Relaxed structures: Li4GeO4

Biaxial strain was applied to Li4GeO4 in the (001) plane. Positive strain is tensile. The atoms and the rest of the lattice relaxed, so that the only stress is the imposed one.

Li4GeO4 (P-1), -2% biaxial strain in the (001) plane, relaxed in PBEsol (VASP):
{"group": "P-1", "cell": {"a": 5.032, "b": 5.058, "c": 7.713, "alpha": 70.9, "beta": 83.05, "gamma": 67.81}, "sites": [["Ge", "2i", 0.2206, 0.8371, 0.771], ["Li", "2i", 0.214, 0.612, 0.2038], ["Li", "2i", 0.2398, 0.487, 0.558], ["Li", "2i", 0.2471, 0.0822, 0.4138], ["Li", "2i", 0.2585, 0.2417, 0.9955], ["O", "2i", 0.0009, 0.3746, 0.192], ["O", "2i", 0.0232, 0.1955, 0.6242], ["O", "2i", 0.3373, 0.8445, 0.9727], ["O", "2i", 0.4915, 0.6929, 0.6199]]}

Li4GeO4 (P-1), -1% biaxial strain in the (001) plane, relaxed in PBEsol (VASP):
{"group": "P-1", "cell": {"a": 5.083, "b": 5.11, "c": 7.668, "alpha": 70.8, "beta": 83.08, "gamma": 67.81}, "sites": [["Ge", "2i", 0.2196, 0.8385, 0.771], ["Li", "2i", 0.2136, 0.6098, 0.204], ["Li", "2i", 0.2392, 0.4895, 0.558], ["Li", "2i", 0.2491, 0.086, 0.4134], ["Li", "2i", 0.2601, 0.2404, 0.9951], ["O", "2i", 0.0012, 0.3702, 0.1928], ["O", "2i", 0.0269, 0.197, 0.625], ["O", "2i", 0.3378, 0.8435, 0.9741], ["O", "2i", 0.4895, 0.6945, 0.6199]]}

Li4GeO4 (P-1), +1% biaxial strain in the (001) plane, relaxed in PBEsol (VASP):
{"group": "P-1", "cell": {"a": 5.186, "b": 5.213, "c": 7.583, "alpha": 70.63, "beta": 83.21, "gamma": 67.81}, "sites": [["Ge", "2i", 0.2175, 0.8419, 0.7713], ["Li", "2i", 0.214, 0.6056, 0.204], ["Li", "2i", 0.2372, 0.4949, 0.5587], ["Li", "2i", 0.2539, 0.0934, 0.4132], ["Li", "2i", 0.2629, 0.2372, 0.9947], ["O", "2i", 0.0022, 0.3602, 0.1943], ["O", "2i", 0.0347, 0.2007, 0.6271], ["O", "2i", 0.3394, 0.8413, 0.9771], ["O", "2i", 0.4847, 0.6983, 0.6198]]}

Li4GeO4 (P-1), +2% biaxial strain in the (001) plane, relaxed in PBEsol (VASP):
{"group": "P-1", "cell": {"a": 5.237, "b": 5.265, "c": 7.542, "alpha": 70.58, "beta": 83.29, "gamma": 67.81}, "sites": [["Ge", "2i", 0.2164, 0.8442, 0.7714], ["Li", "2i", 0.2147, 0.6037, 0.204], ["Li", "2i", 0.2355, 0.4979, 0.5595], ["Li", "2i", 0.2564, 0.0968, 0.4133], ["Li", "2i", 0.2645, 0.2351, 0.9949], ["O", "2i", 0.0031, 0.3544, 0.1951], ["O", "2i", 0.0385, 0.2029, 0.6283], ["O", "2i", 0.34, 0.8403, 0.9787], ["O", "2i", 0.482, 0.7006, 0.6197]]}

Li4GeO4 (P-1), +2% biaxial strain in the (001) plane, other dimensions held, relaxed in PBEsol (VASP):
{"group": "P-1", "cell": {"a": 5.237, "b": 5.265, "c": 7.641, "alpha": 70.35, "beta": 83.0, "gamma": 67.81}, "sites": [["Ge", "2i", 0.2158, 0.8444, 0.7708], ["Li", "2i", 0.2141, 0.605, 0.2028], ["Li", "2i", 0.2359, 0.4983, 0.5578], ["Li", "2i", 0.2555, 0.0978, 0.4138], ["Li", "2i", 0.2655, 0.2343, 0.996], ["O", "2i", 0.0052, 0.3533, 0.1949], ["O", "2i", 0.0382, 0.2031, 0.6279], ["O", "2i", 0.3385, 0.8419, 0.9752], ["O", "2i", 0.4817, 0.6992, 0.621]]}
